Relaxed structures: MgCd3Se2Te2

In MgCd3Se2Te2, one Se atom in 8 was replaced by Cl or Bi. All runs used one cell of 32 atoms, in which the atoms and the lattice relaxed.

Cl substituting for Se in MgCd3Se2Te2 (Amm2), 1 in 8, relaxed in r2SCAN:
32
Lattice="-9.0534 0 0 4.5267 -8.9872 0.0086 0 -0.0118 12.526" pbc="T T T"
Te -9.036 -0.001 1.521
Te -4.544 -0.001 1.521
Te -4.543 -4.502 1.555
Te 0.016 -4.502 1.555
Cd -4.545 -6.752 3.246
Cd 0.018 -6.752 3.246
Cd -4.368 -2.246 3.187
Cd -0.159 -2.246 3.187
Se -2.263 -6.65 4.68
Se 2.263 -6.668 4.713
Cl -6.79 -2.432 4.789
Se -2.263 -2.271 4.799
Cd 2.263 -8.915 6.146
Mg 2.263 -4.501 6.139
Mg -2.263 -4.499 6.156
Cd -2.263 -8.715 6.307
Te -4.535 -4.525 7.778
Te 0.008 -4.525 7.778
Te -4.505 -0.044 7.829
Te -0.022 -0.044 7.829
Cd -4.535 -6.757 9.54
Cd 0.008 -6.757 9.54
Cd -4.522 -2.313 9.536
Cd -0.005 -2.313 9.536
Se -2.263 -6.8 10.984
Se 2.263 -6.807 11.003
Se -6.79 -2.216 10.974
Se -2.263 -2.224 10.995
Cd -6.79 -4.499 12.372
Cd -2.263 -4.518 12.402
Mg -6.79 -0.016 12.359
Mg -2.263 -0.019 12.387

Cl substituting for Se in MgCd3Se2Te2 (Amm2), 1 in 8, relaxed in PBEsol:
32
Lattice="-8.9742 0 0 4.4871 -8.9233 0.0056 0 -0.0077 12.4219" pbc="T T T"
Te -8.954 -0.008 1.514
Te -4.507 -0.008 1.514
Te -4.504 -4.476 1.551
Te 0.016 -4.476 1.551
Cd -4.507 -6.715 3.213
Cd 0.02 -6.715 3.213
Cd -4.325 -2.233 3.159
Cd -0.162 -2.233 3.159
Se -2.244 -6.627 4.629
Se 2.244 -6.628 4.666
Cl -6.731 -2.359 4.726
Se -2.244 -2.232 4.763
Cd 2.244 -8.84 6.105
Mg -2.244 -4.472 6.093
Mg -6.731 -4.44 6.059
Cd -2.244 -8.648 6.276
Te -4.5 -4.494 7.712
Te 0.013 -4.494 7.712
Te -4.46 -0.042 7.781
Te -0.027 -0.042 7.781
Cd -4.498 -6.702 9.458
Cd 0.01 -6.702 9.458
Cd -4.481 -2.305 9.451
Cd -0.006 -2.305 9.451
Se -2.244 -6.722 10.884
Se 2.244 -6.736 10.908
Se -6.731 -2.217 10.872
Se -2.244 -2.225 10.896
Mg -6.731 -0.01 12.24
Cd -6.731 -4.461 12.282
Cd -2.244 -4.479 12.315
Mg -2.244 -0.018 12.279

Bi substituting for Se in MgCd3Se2Te2 (Amm2), 1 in 8, spin-polarized, relaxed in r2SCAN:
32
Lattice="-9.0524 0 0 4.5262 -9.0408 0.0397 0 -0.0559 12.4927" pbc="T T T"
Te 0.025 -9.021 1.506
Te 4.501 -9.021 1.506
Te -4.523 -4.471 1.573
Te -0.003 -4.471 1.573
Cd -4.537 -6.773 3.202
Cd 0.011 -6.773 3.202
Cd -4.403 -2.164 3.248
Cd -0.123 -2.164 3.248
Se 2.263 -6.923 4.694
Se -2.263 -6.64 4.66
Bi -6.789 -2.438 4.794
Se -2.263 -2.323 4.79
Cd -2.263 -8.877 6.063
Mg -2.263 -4.529 6.156
Cd -2.263 -0.066 6.213
Mg 2.263 -4.907 6.268
Te -4.502 -4.611 7.837
Te -0.024 -4.611 7.837
Te -4.482 -9.07 7.856
Te -0.045 -9.07 7.856
Cd -4.546 -2.315 9.476
Cd 0.02 -2.315 9.476
Cd -4.502 -6.831 9.57
Cd -0.025 -6.831 9.57
Se -2.263 -2.268 10.929
Se -2.263 -6.885 11.046
Se 2.263 -6.846 10.991
Se -6.789 -2.275 10.963
Mg 2.263 -9.077 12.335
Cd -6.789 -4.552 12.399
Cd -2.263 -4.546 12.382
Mg -6.789 -0.075 12.364

Bi substituting for Se in MgCd3Se2Te2 (Amm2), 1 in 8, spin-polarized, relaxed in PBEsol:
32
Lattice="-8.8978 0 0 4.4489 -8.9675 0.0175 0 -0.0246 12.5067" pbc="T T T"
Te 0.024 -8.934 1.496
Te 4.425 -8.934 1.496
Te -4.433 -4.45 1.571
Te -0.015 -4.45 1.571
Cd -4.449 -6.723 3.202
Cd 0 -6.723 3.202
Cd -4.361 -2.158 3.195
Cd -0.088 -2.158 3.195
Se 2.224 -6.867 4.68
Se -2.224 -6.609 4.676
Se -2.224 -2.268 4.744
Bi -6.673 -2.388 4.843
Cd -2.224 -8.82 6.105
Mg -2.224 -4.466 6.122
Cd -2.224 -0.063 6.204
Mg 2.224 -4.861 6.271
Te -4.414 -4.53 7.843
Te -0.035 -4.53 7.843
Te -4.427 -8.961 7.867
Te -0.022 -8.961 7.867
Cd -4.468 -2.265 9.479
Cd 0.019 -2.265 9.479
Cd -4.432 -6.733 9.551
Cd -0.017 -6.733 9.551
Se -2.224 -2.239 10.941
Se -2.224 -6.79 11.022
Se 2.224 -6.733 10.987
Se -6.673 -2.249 10.973
Mg 2.224 -8.97 12.31
Cd -6.673 -4.49 12.421
Cd -2.224 -4.495 12.369
Mg -6.673 -0.045 12.36
